Relaxed structures: Na3AuO

In Na3AuO, every Na atom was replaced by Li or Rb. Each began in the structure of Na3AuO, and the atoms and the lattice relaxed within its symmetry.

Li3AuO (Pm-3m), relaxed in PBEsol (ABINIT):
{"group": "Pm-3m", "cell": {"a": 3.904}, "sites": [["Au", "1a", 0, 0, 0], ["Li", "3c", 0, 0.5, 0.5], ["O", "1b", 0.5, 0.5, 0.5]]}
